Tetragonal V2PtGa from first principles

The starting structure is a calculated one from the Alexandria database (agm001242221).

Our DFT code relaxed the cell in r2SCAN, with our DFT code's soft PAW datasets, plane waves to 500 eV, Gaussian smearing of 0.1 eV. A copy was also relaxed with PBEsol (our DFT code).

Computing times, on virtual CPUs of a shared AMD EPYC server
Method | k-points | One run
r2SCAN (our DFT code) | 11×11×10 | 37 s on 1 CPU
PBEsol (our DFT code) | 11×11×10 | 19 s on 1 CPU
MS-PBEl (VASP) | 11×11×10 | not given
r2SCAN+SOC (our DFT code) | 11×11×10 | 69 s on 1 CPU
HSE06 (our DFT code) | 9×9×8 | 28 s on 4 CPUs
RPA@r2SCAN (VASP) | n/a | not given
PBEsol+DMFT (w2dynamics) | 16×16×14 | not given
One run is the wall time to compute the 4-atom cell from scratch, at fixed geometry with those k-points, plus any analysis of its bands, orbitals and charges, which differs between methods. The RPA's time for a cell covers about twenty starts of its program, on the primitive cell and several k-meshes, which count as one run. DMFT's k-points and times are for primitive cells, which can have fewer atoms, and one run covers its bands and all the iterations of its loop.

The plasma energy is the unscreened one, from the bands' slopes on the Fermi surface, which was sampled on a fine grid of its own, and not on the k-mesh. It is not the plasmon's energy, which is shifted by transitions between bands. Among metals that have been measured, Drude fits to optical data mostly come within 10% of such values for simple and noble metals. They are up to about 40% lower for transition metals and their compounds, and lower still for strongly correlated ones. The mean over directions is a root mean square. Spin-orbit coupling can matter with Pt: in tests on metals with 5d elements, it lowered the plasma energy by 5% typically and 17% at most. The resistivity is only the part that phonons cause in a perfect, ordered crystal, by the Boltzmann equation with harmonic phonons and no thermal expansion. In tests, half of 74 compounds measured 1.1 to 2 times r2SCAN's value, or 1.2 to 2.1 times PBEsol's, in part from their defects. A quarter measured more, carbides often several times as much, and a few about a third less than was computed. Spin-orbit coupling is left out, and can matter with Pt: in tests with Ta, W, Re, Ir and Pt, leaving it out put the resistivity 4 to 36% low. The mean over directions is the inverse of the mean conductivity, and is near a polycrystal's value.

The crystal is tetragonal, P4/mmm (No. 123), with a = 3.692 Å, c = 4.079 Å. Its sites are V 2e (0, 1/2, 1/2); Ga 1c (1/2, 1/2, 0); Pt 1a (0, 0, 0).

Property | Method and value
Formation energy (eV/atom) | r2SCAN gives −0.466, PBEsol gives −0.426
Volume per atom (Å³) | r2SCAN gives 13.90, PBEsol gives 13.67
Resistivity from phonons at 300 K (mean over directions), in μΩ cm | r2SCAN gives 28.2, PBEsol gives 28.0
Drude plasma energy (mean over directions), in eV | r2SCAN gives 5.20, PBEsol gives 5.17

It has no band gap in r2SCAN, and the states at the Fermi level are mainly V d. It has none in HSE06 either. Dynamical mean-field theory (PBEsol+DMFT in w2dynamics; U = 4.9 eV and J = 0.64 eV on V d) describes the paramagnet at 600 K. Such results depend on U and J. The paramagnet is a Fermi liquid. It has a mass enhancement of 1.5 and no large unscreened d moment.

At 0 K, r2SCAN finds no imaginary vibration in a supercell of 192 atoms. The RPA's numerical error is about 5 meV per atom in a crystal with a clear gap and 15 in one without, or at times three times that, so it doesn't resolve smaller differences. In RPA@r2SCAN (VASP), at the r2SCAN geometry, this crystal's formation energy from the elements is −0.470 eV/atom.